Crystal record: RbNa2CuO2 (I4mm)

This crystal was built from KNa2CuO2 (I4mm) by replacing K by Rb.

Method
PBEsol: plane-wave DFT (VASP), gave the structure
HSE06: hybrid DFT (VASP), at the PBEsol geometry

Computing times, on virtual CPUs of a shared AMD EPYC server
Method | k-points | One run
PBEsol (VASP) | 6×6×6 | 76 s on 1 CPU
r2SCAN (VASP) | 6×6×6 | 4.6 min on 1 CPU
TASK (VASP) | 6×6×6 | 3.9 min on 1 CPU
r2SCANh (VASP) | 4×4×4 | 3.3 min on 12 CPUs
HSE06 (VASP) | 4×4×4 | 3.8 min on 12 CPUs
HSE06+BSE (VASP) | 7×7×7 | 31 min on 16 CPUs
One run is the wall time to compute the 6-atom cell from scratch, at fixed geometry with those k-points, plus any analysis of its bands, orbitals and charges, which differs between methods. The time of a method with +BSE in its name includes its semilocal bands and screening, but not the run whose gap it borrows.

For the thermal conductivity, force constants were fitted to randomly displaced supercells, with k-meshes of their own, for the phonons' Boltzmann equation with three-phonon, four-phonon and isotope scattering. The crystal is perfect, ordered and at its 0 K volume, and conduction and scattering by electrons are left out. With PBEsol, half of about 90 measured crystals came within a fifth and nine in ten within a factor of 1.7, not counting the softest and most anharmonic, for which no value is given. Heat that tunnels between modes is added, by Wigner's formula. Where vibrations are sensitive to thermal motion, as here, PBEsol has typically come out a sixth too low. A random alloy can conduct several times less than an ordered one, and tens of times less if its masses differ widely.

Structure
data_RbNa2CuO2
_symmetry_space_group_name_H-M 'I4mm'
_symmetry_Int_Tables_number 107
_cell_length_a 4.459
_cell_length_b 4.459
_cell_length_c 10.416
_cell_angle_alpha 90
_cell_angle_beta 90
_cell_angle_gamma 90
loop_
_atom_site_label
_atom_site_fract_x
_atom_site_fract_y
_atom_site_fract_z
O1 0 0 0.7422
O2 0 0 0.398
Na1 0 0.5 0.3004
Rb1 0 0 0.0188
Cu1 0 0 0.5704

Stability
At 0 K, PBEsol finds no imaginary vibration at the zone centre, though PBEsol in the program Quantum ESPRESSO finds almost no stiffness against one strain.

Properties
Band gap (eV): PBEsol gives 1.53, HSE06 gives 3.28
Formation energy (eV/atom): PBEsol gives −1.122
Volume per atom (Å³): PBEsol gives 17.26
Mean lattice thermal conductivity at 300 K (W/(m K)): PBEsol gives 1.35

In PBEsol the gap is indirect; the valence edge is mainly Cu d and O p. Excitons were added by the Bethe-Salpeter equation (HSE06+BSE, in VASP), on r2SCAN bands moved rigidly to the gap of HSE06. In tests, such excitons' binding energies lay 10 to 90% above those of published calculations. The ions are held still. In a polar crystal their screening weakens the real binding, at times severalfold if it is well under 1 eV. In HSE06+BSE, the lowest direct exciton's binding energy is 1.53 eV. The binding energy counts from the smallest direct gap, and that exciton is dark or weak.